Computed properties of BaPdRhGe2 (F222)

BaPdRhGe2 was modelled from BaPdRhGe2 (I-4m2) by rearranging the Rh and Pd atoms into a pattern of space group F222.

Method
We optimised the atoms and lattice with plane-wave r2SCAN in VASP, keeping the symmetry. For comparison we relaxed it with PBEsol (Quantum ESPRESSO) and the machine-learned potential MACE-MPA-0.

Computing times, on virtual CPUs of a shared Intel Xeon server
Method | k-points | One run
r2SCAN (VASP) | 6×6×6 | not given
r2SCAN (GPAW) | 6×6×6 | 19 min on 8 CPUs
PBEsol (Quantum ESPRESSO) | 6×6×6 | not given
MACE-MPA-0 | n/a | under 1 s on 1 CPU
One run is the wall time to compute the 15-atom cell from scratch, at fixed geometry with those k-points, plus any analysis of its bands, orbitals and charges, which differs between methods.

The density of states is a broadened average over interpolated bands, and can be 20% or more from the value at the Fermi level itself. The k-mesh alone changes the proportions of a cell here by 6.5%, so axial ratios and single lattice constants are uncertain by about that much. The k-mesh alone can make changes of about 3% in the density of states, so its trend here is hardly resolved.

Structure
data_BaPdRhGe2
_symmetry_space_group_name_H-M 'F222'
_symmetry_Int_Tables_number 22
_cell_length_a 6.299
_cell_length_b 11.933
_cell_length_c 17.57
_cell_angle_alpha 90
_cell_angle_beta 90
_cell_angle_gamma 90
loop_
_atom_site_label
_atom_site_fract_x
_atom_site_fract_y
_atom_site_fract_z
Ge1 0 0.351 0
Ge2 0.0108 0.1483 0.1667
Rh1 0.25 0.25 0.0824
Pd1 0.25 0.25 0.75
Pd2 0.25 0.25 0.5845
Rh2 0.25 0.25 0.25
Ba1 0 0 0
Ba2 0 0 0.3334

Properties
Property | Method and value
Formation energy (eV/atom) | r2SCAN gives −0.737, PBEsol gives −0.698, MACE-MPA-0 gives −0.697
Volume per atom (Å³) | r2SCAN gives 22.01, PBEsol gives 20.98, MACE-MPA-0 gives 22.48
Bulk modulus (GPa) | MACE-MPA-0 gives 60
Density of states within 0.4 eV of E_F (states/eV per atom) | r2SCAN gives 0.52, PBEsol gives 0.59

It has no band gap in r2SCAN.

Stability
At 0 K, MACE-MPA-0 finds no imaginary vibration in a supercell of 60 atoms. In r2SCAN another ordering, of space group C2, lies 2 meV/atom lower.